Relaxed structures: Y2Se3

Films of Y2Se3 with (010) faces were cut to different thicknesses. Each has the bulk's composition, and bare surfaces. The in-plane lattice was held at the bulk's, and all atoms relaxed.

Y2Se3 (C2/c), relaxed in HSE06 (VASP):
{"group": "C2/c", "cell": {"a": 7.195, "b": 12.092, "c": 7.027, "beta": 109.68}, "sites": [["Se", "4d", 0.25, 0.25, 0.5], ["Se", "8f", 0.2305, 0.4119, 0.9974], ["Y", "4e", 0, 0.2416, 0.75], ["Y", "4e", 0, 0.4126, 0.25]]}

The (010) surface of Y2Se3 (C2/c), 6.0 Å film, relaxed in HSE06 (VASP):
10
Lattice="7.0268 -0.0144 0 -2.4086 6.7782 0 0 0 16.9189" pbc="T T F"
Se 2.739 1.835 6.48
Se -1.634 4.936 6.48
Y 0.552 3.386 6.731
Y 1.757 -0.004 8.426
Se -0.602 1.695 8.459
Y 4.066 3.378 8.493
Se 1.707 5.076 8.459
Y 5.27 -0.011 10.188
Se 3.084 1.54 10.439
Se 5.048 5.217 10.439

The (010) surface of Y2Se3 (C2/c), 6.0 Å film, relaxed in PBEsol (GPAW):
10
Lattice="6.9445 0.0006 0 -2.3662 6.6625 0 0 0 16.9189" pbc="T T F"
Se 2.733 1.79 6.482
Se -1.627 4.873 6.482
Y 0.553 3.331 6.723
Y 1.736 0 8.433
Se -0.592 1.666 8.459
Y 4.025 3.332 8.485
Se 1.698 4.997 8.459
Y 5.208 0 10.196
Se 3.029 1.542 10.437
Se 5.022 5.122 10.437

The (010) surface of Y2Se3 (C2/c), 6.0 Å film, relaxed in r2SCAN (VASP):
10
Lattice="7.049 -0.0118 0 -2.4137 6.7728 0 0 0 16.9189" pbc="T T F"
Se 2.75 1.828 6.474
Se -1.639 4.939 6.474
Y 0.555 3.383 6.719
Y 1.762 -0.003 8.432
Se -0.603 1.693 8.459
Y 4.08 3.378 8.487
Se 1.714 5.074 8.459
Y 5.287 -0.009 10.199
Se 3.092 1.547 10.445
Se 5.068 5.209 10.445

The (010) surface of Y2Se3 (C2/c), 12.0 Å film, relaxed in HSE06 (VASP):
20
Lattice="7.0268 -0.0144 0 -2.4086 6.7782 0 0 0 22.9057" pbc="T T F"
Se 2.743 1.862 6.398
Se -1.638 4.909 6.398
Y 0.552 3.386 6.823
Y 1.757 -0.004 8.254
Se 6.35 1.602 8.422
Y 4.066 3.378 8.381
Se 1.781 5.154 8.422
Se 2.956 1.567 10.344
Se 5.175 5.189 10.344
Y 5.27 -0.011 10.516
Y 1.757 -0.004 12.389
Se -0.557 1.574 12.562
Se 1.662 5.197 12.562
Se 2.837 1.609 14.484
Y 0.552 3.386 14.524
Se -1.732 5.162 14.484
Y 5.27 -0.011 14.651
Y 4.066 3.378 16.082
Se 6.256 1.855 16.508
Se 1.875 4.902 16.508

The (010) surface of Y2Se3 (C2/c), 12.0 Å film, relaxed in PBEsol (GPAW):
20
Lattice="6.9445 0.0006 0 -2.3662 6.6625 0 0 0 22.9057" pbc="T T F"
Se 2.738 1.811 6.432
Se -1.632 4.852 6.432
Y 0.553 3.331 6.826
Y 1.736 0 8.306
Se 6.287 1.591 8.448
Y 4.025 3.332 8.406
Se 1.763 5.072 8.448
Se 2.913 1.586 10.376
Se 5.137 5.077 10.376
Y 5.208 0 10.527
Y 1.736 0 12.378
Se -0.559 1.586 12.529
Se 1.665 5.077 12.529
Se 2.815 1.591 14.457
Y 0.553 3.331 14.5
Se -1.709 5.072 14.457
Y 5.208 0 14.6
Y 4.025 3.332 16.079
Se 6.211 1.811 16.474
Se 1.84 4.852 16.474

The (010) surface of Y2Se3 (C2/c), 12.0 Å film, relaxed in r2SCAN (VASP):
20
Lattice="7.049 -0.0118 0 -2.4137 6.7728 0 0 0 22.9057" pbc="T T F"
Se 2.756 1.853 6.387
Se -1.646 4.914 6.387
Y 0.555 3.383 6.794
Y 1.762 -0.003 8.256
Se 6.377 1.608 8.415
Y 4.08 3.378 8.373
Se 1.783 5.147 8.415
Se 2.966 1.577 10.349
Se 5.193 5.178 10.349
Y 5.287 -0.009 10.512
Y 1.762 -0.003 12.393
Se -0.558 1.583 12.556
Se 1.669 5.184 12.556
Se 2.852 1.614 14.491
Y 0.555 3.383 14.533
Se -1.741 5.153 14.491
Y 5.287 -0.009 14.65
Y 4.08 3.378 16.112
Se 6.281 1.847 16.518
Se 1.879 4.908 16.518

The (010) surface of Y2Se3 (C2/c), 18.0 Å film, relaxed in HSE06 (VASP):
30
Lattice="7.0268 -0.0144 0 -2.4086 6.7782 0 0 0 28.8925" pbc="T T F"
Se 2.747 1.861 6.38
Se -1.643 4.91 6.38
Y 0.552 3.386 6.775
Y 1.757 -0.004 8.239
Se 6.353 1.607 8.38
Y 4.066 3.378 8.371
Se 1.779 5.149 8.38
Se 2.952 1.558 10.328
Se -1.848 5.213 10.328
Y 5.27 -0.011 10.435
Y 1.757 -0.004 12.445
Se 6.457 1.56 12.492
Se 1.675 5.197 12.492
Y 0.552 3.386 14.349
Se 2.911 1.687 14.446
Se -1.806 5.084 14.446
Y 5.27 -0.011 14.543
Se -0.634 1.815 16.401
Y 4.066 3.378 16.447
Se 1.739 4.956 16.401
Y 0.552 3.386 18.457
Se 2.87 1.817 18.564
Se 5.261 4.94 18.564
Y 1.757 -0.004 20.521
Se -0.531 1.768 20.513
Se 1.635 5.004 20.513
Y 4.066 3.378 20.653
Y 5.27 -0.011 22.117
Se 3.075 1.513 22.513
Se 5.057 5.243 22.513

The (010) surface of Y2Se3 (C2/c), 18.0 Å film, relaxed in PBEsol (GPAW):
30
Lattice="6.9445 0.0006 0 -2.3662 6.6625 0 0 0 28.8925" pbc="T T F"
Se 2.743 1.812 6.437
Se -1.637 4.851 6.437
Y 0.553 3.331 6.804
Y 1.736 0 8.314
Se 6.291 1.597 8.434
Y 4.025 3.332 8.42
Se 1.759 5.066 8.434
Se 2.91 1.575 10.385
Se -1.804 5.088 10.385
Y 5.208 0 10.477
Y 1.736 0 12.453
Se 6.372 1.588 12.488
Se 1.678 5.075 12.488
Se 2.881 1.666 14.446
Y 0.553 3.331 14.372
Se -1.775 4.997 14.446
Y 5.208 0 14.52
Se -0.611 1.744 16.404
Y 4.025 3.332 16.44
Se 1.717 4.919 16.404
Y 0.553 3.331 18.416
Se 2.852 1.757 18.507
Se 5.199 4.906 18.507
Y 1.736 0 20.472
Se -0.53 1.735 20.459
Se 1.636 4.928 20.459
Y 4.025 3.332 20.579
Y 5.208 0 22.089
Se 3.019 1.52 22.456
Se 5.032 5.143 22.456

The (010) surface of Y2Se3 (C2/c), 18.0 Å film, relaxed in r2SCAN (VASP):
30
Lattice="7.049 -0.0118 0 -2.4137 6.7728 0 0 0 28.8925" pbc="T T F"
Se 2.76 1.853 6.355
Se -1.649 4.914 6.355
Y 0.555 3.383 6.735
Y 1.762 -0.003 8.227
Y 4.08 3.378 8.349
Se 6.38 1.613 8.363
Se 1.78 5.142 8.363
Se 2.963 1.567 10.32
Se -1.852 5.2 10.32
Y 5.287 -0.009 10.423
Y 1.762 -0.003 12.435
Se 6.477 1.57 12.48
Se 1.682 5.185 12.48
Se 2.921 1.687 14.446
Y 0.555 3.383 14.353
Se -1.81 5.08 14.446
Y 5.287 -0.009 14.539
Se -0.635 1.805 16.412
Se 1.746 4.962 16.412
Y 4.08 3.378 16.458
Y 0.555 3.383 18.47
Se 2.879 1.807 18.572
Se 5.28 4.948 18.572
Y 1.762 -0.003 20.543
Se -0.537 1.761 20.53
Se 1.648 5.006 20.53
Y 4.08 3.378 20.665
Y 5.287 -0.009 22.157
Se 3.082 1.522 22.537
Se 5.078 5.233 22.537
